Relaxed structures: AgCu5

Films of AgCu5 with (010) faces were cut to different thicknesses. Each has the bulk's composition, and bare surfaces. The in-plane lattice was held at the bulk's, and all atoms relaxed.

The (010) surface of AgCu5 (Cmmm), 5.5 Å film, relaxed in r2SCAN:
6
Lattice="3.6925 0 0 0 3.6827 0 0 0 16.7703" pbc="T T F"
Cu 0 0 6.538
Cu 1.846 1.841 6.536
Ag 1.846 0 8.385
Cu 0 1.841 8.385
Cu 0 0 10.233
Cu 1.846 1.841 10.234

The (010) surface of AgCu5 (Cmmm), 5.5 Å film, relaxed in PBEsol:
6
Lattice="3.6706 0 0 0 3.6582 0 0 0 16.7703" pbc="T T F"
Cu 0 0 6.544
Cu 1.835 1.829 6.542
Ag 1.835 0 8.385
Cu 0 1.829 8.385
Cu 0 0 10.226
Cu 1.835 1.829 10.229

The (010) surface of AgCu5 (Cmmm), 16.4 Å film, relaxed in r2SCAN:
18
Lattice="3.6925 0 0 0 3.6827 0 0 0 27.7166" pbc="T T F"
Cu 0 0 6.532
Cu 1.846 1.841 6.532
Ag 1.846 0 8.377
Cu 0 1.841 8.351
Cu 0 0 10.268
Cu 1.846 1.841 10.271
Cu 1.846 0 11.973
Cu 0 1.841 11.975
Cu 0 0 13.858
Ag 1.846 1.841 13.858
Cu 1.846 0 15.744
Cu 0 1.841 15.742
Cu 0 0 17.449
Cu 1.846 1.841 17.446
Ag 1.846 0 19.339
Cu 0 1.841 19.366
Cu 0 0 21.184
Cu 1.846 1.841 21.185

The (010) surface of AgCu5 (Cmmm), 16.4 Å film, relaxed in PBEsol:
18
Lattice="3.6706 0 0 0 3.6582 0 0 0 27.7166" pbc="T T F"
Cu 0 0 6.558
Cu 1.835 1.829 6.558
Ag 1.835 0 8.395
Cu 0 1.829 8.374
Cu 0 0 10.275
Cu 1.835 1.829 10.279
Cu 1.835 0 11.981
Cu 0 1.829 11.984
Cu 0 0 13.858
Ag 1.835 1.829 13.858
Cu 1.835 0 15.735
Cu 0 1.829 15.732
Cu 0 0 17.441
Cu 1.835 1.829 17.438
Ag 1.835 0 19.322
Cu 0 1.829 19.342
Cu 0 0 21.158
Cu 1.835 1.829 21.159

The (010) surface of AgCu5 (Cmmm), 21.9 Å film, relaxed in r2SCAN:
24
Lattice="3.6925 0 0 0 3.6827 0 0 0 33.1897" pbc="T T F"
Cu 0 0 6.552
Cu 1.846 1.841 6.552
Ag 1.846 0 8.391
Cu 0 1.841 8.364
Cu 0 0 10.277
Cu 1.846 1.841 10.28
Cu 1.846 0 11.975
Cu 0 1.841 11.977
Cu 0 0 13.863
Ag 1.846 1.841 13.862
Cu 1.846 0 15.745
Cu 0 1.841 15.744
Cu 0 0 17.446
Cu 1.846 1.841 17.445
Ag 1.846 0 19.328
Cu 0 1.841 19.327
Cu 0 0 21.213
Cu 1.846 1.841 21.215
Cu 1.846 0 22.91
Cu 0 1.841 22.912
Cu 0 0 24.826
Ag 1.846 1.841 24.799
Cu 1.846 0 26.638
Cu 0 1.841 26.637

The (010) surface of AgCu5 (Cmmm), 21.9 Å film, relaxed in PBEsol:
24
Lattice="3.6706 0 0 0 3.6582 0 0 0 33.1897" pbc="T T F"
Cu 0 0 6.584
Cu 1.835 1.829 6.584
Ag 1.835 0 8.416
Cu 0 1.829 8.395
Cu 0 0 10.293
Cu 1.835 1.829 10.296
Cu 1.835 0 11.992
Cu 0 1.829 11.995
Cu 0 0 13.871
Ag 1.835 1.829 13.87
Cu 1.835 0 15.744
Cu 0 1.829 15.742
Cu 0 0 17.447
Cu 1.835 1.829 17.445
Ag 1.835 0 19.32
Cu 0 1.829 19.319
Cu 0 0 21.195
Cu 1.835 1.829 21.198
Cu 1.835 0 22.893
Cu 0 1.829 22.897
Cu 0 0 24.795
Ag 1.835 1.829 24.774
Cu 1.835 0 26.606
Cu 0 1.829 26.605
